Relaxed structures: Al2B3N5

Hydrostatic pressure was applied to Al2B3N5. The atoms and the lattice relaxed at each pressure.

Al2B3N5 (Imm2), relaxed in r2SCAN (VASP):
{"group": "Imm2", "cell": {"a": 2.759, "b": 13.722, "c": 4.001}, "sites": [["Al", "4d", 0, 0.3942, 0.0039], ["B", "2a", 0, 0, 0.0091], ["B", "4d", 0, 0.2016, 0.986], ["N", "2b", 0, 0.5, 0.7254], ["N", "4d", 0, 0.0997, 0.8018], ["N", "4d", 0, 0.2869, 0.7161]]}

Al2B3N5 (Imm2), at 3 GPa, relaxed in r2SCAN (VASP):
{"group": "Imm2", "cell": {"a": 2.749, "b": 13.677, "c": 3.989}, "sites": [["Al", "4d", 0, 0.1058, 0.9962], ["B", "2b", 0, 0.5, 0.9908], ["B", "4d", 0, 0.2984, 0.0138], ["N", "2a", 0, 0, 0.2746], ["N", "4d", 0, 0.2132, 0.2843], ["N", "4d", 0, 0.4003, 0.198]]}

Al2B3N5 (Imm2), at 3 GPa, relaxed in PBEsol (VASP):
{"group": "Imm2", "cell": {"a": 2.741, "b": 13.66, "c": 3.997}, "sites": [["Al", "4d", 0, 0.3938, 0.0037], ["B", "2a", 0, 0, 0.01], ["B", "4d", 0, 0.2016, 0.9862], ["N", "2b", 0, 0.5, 0.7243], ["N", "4d", 0, 0.0995, 0.8049], ["N", "4d", 0, 0.2861, 0.7129]]}

Al2B3N5 (Imm2), at 6 GPa, relaxed in r2SCAN (VASP):
{"group": "Imm2", "cell": {"a": 2.739, "b": 13.633, "c": 3.978}, "sites": [["Al", "4d", 0, 0.3941, 0.9963], ["B", "2a", 0, 0, 0.9907], ["B", "4d", 0, 0.2015, 0.0136], ["N", "2b", 0, 0.5, 0.2746], ["N", "4d", 0, 0.0997, 0.1978], ["N", "4d", 0, 0.2868, 0.2846]]}

Al2B3N5 (Imm2), at 6 GPa, relaxed in PBEsol (VASP):
{"group": "Imm2", "cell": {"a": 2.731, "b": 13.615, "c": 3.985}, "sites": [["Al", "4d", 0, 0.3937, 0.9964], ["B", "2a", 0, 0, 0.9899], ["B", "4d", 0, 0.2016, 0.0136], ["N", "2b", 0, 0.5, 0.2756], ["N", "4d", 0, 0.0995, 0.1949], ["N", "4d", 0, 0.286, 0.2874]]}

Al2B3N5 (Imm2), at 9 GPa, relaxed in r2SCAN (VASP):
{"group": "Imm2", "cell": {"a": 2.729, "b": 13.591, "c": 3.967}, "sites": [["Al", "4d", 0, 0.1059, 0.9964], ["B", "2b", 0, 0.5, 0.9906], ["B", "4d", 0, 0.2985, 0.0135], ["N", "2a", 0, 0, 0.2746], ["N", "4d", 0, 0.2133, 0.2849], ["N", "4d", 0, 0.4004, 0.1976]]}

Al2B3N5 (Imm2), at 9 GPa, relaxed in PBEsol (VASP):
{"group": "Imm2", "cell": {"a": 2.721, "b": 13.572, "c": 3.974}, "sites": [["Al", "4d", 0, 0.3937, 0.0035], ["B", "2a", 0, 0, 0.0102], ["B", "4d", 0, 0.2015, 0.9865], ["N", "2b", 0, 0.5, 0.7244], ["N", "4d", 0, 0.0995, 0.8053], ["N", "4d", 0, 0.2859, 0.7123]]}
